Relaxed structures: HfTiSi4

One point defect at a time was put into HfTiSi4: Si vacancy (site 3 of 4); Hf vacancy. The perfect cell has 30 atoms. Its lattice was held, and the atoms relaxed.

A neutral Si vacancy (site 3 of 4) in HfTiSi4 (Amm2), 30-atom cell, relaxed in PBEsol (VASP):
29
Lattice="3.5988 -7.166 0 -3.5988 -1.7915 -6.942 3.5988 1.7915 -6.942" pbc="T T T"
Ti 1.807 -3.627 -12.484
Si 1.836 -5.387 -10.49
Si 0.068 -3.535 -10.514
Si 3.552 -3.518 -10.51
Si 0.047 -0.065 -10.51
Hf -0.002 -5.373 -8.389
Hf 3.599 -5.375 -8.387
Hf -0.037 -1.791 -8.37
Hf 3.636 -1.792 -8.37
Si 1.786 -3.548 -7.681
Si 1.813 -0.035 -7.681
Si 1.792 -7.157 -7.634
Si -1.799 -3.583 -7.6
Si 5.406 -3.592 -7.634
Si 3.585 -3.58 -6.076
Si 0.014 -0.003 -6.076
Si 0 -7.166 -6.037
Si -0.005 -3.578 -5.985
Si 3.604 -0.005 -5.985
Ti 1.809 -5.382 -5.528
Ti 5.388 -5.367 -5.528
Ti 1.799 -1.792 -5.53
Ti -1.807 -1.748 -5.542
Si 3.599 -5.375 -3.566
Si -0.068 -1.84 -3.572
Si 1.763 -7.153 -3.548
Si 1.819 -3.538 -3.547
Si 1.779 -0.045 -3.547
Hf 0.002 -0.001 -1.447

A neutral Hf vacancy in HfTiSi4 (Amm2), 30-atom cell, relaxed in PBEsol (VASP):
29
Lattice="3.5988 -7.166 0 -3.5988 -1.7915 -6.942 3.5988 1.7915 -6.942" pbc="T T T"
Ti 1.786 -3.577 -12.438
Si 1.799 -5.375 -10.488
Si 3.6 -3.572 -10.495
Si 0.006 -3.56 -10.429
Si 1.76 -1.79 -10.376
Si -0.006 -0.023 -10.429
Hf 0.02 -5.388 -8.354
Hf 3.579 -5.361 -8.354
Hf 3.654 -1.771 -8.375
Si -1.678 -3.417 -7.758
Si 1.678 -0.166 -7.758
Si 1.884 -7.317 -7.729
Si 1.714 -3.432 -7.729
Si 5.398 -3.583 -7.588
Si 3.599 0 -6.189
Si 0.035 -7.164 -6.063
Si 3.564 -3.586 -6.063
Si 0.001 -3.543 -6.08
Si -0.001 -0.04 -6.08
Ti 1.799 -5.375 -5.522
Ti 5.412 -5.381 -5.496
Ti -1.832 -1.806 -5.493
Ti 1.832 -1.777 -5.493
Si 3.597 -5.385 -3.553
Si 0 -1.792 -3.562
Si 1.787 -7.159 -3.547
Si 1.812 -3.591 -3.547
Si 1.839 -0.001 -3.434
Hf 3.544 -7.186 -1.433
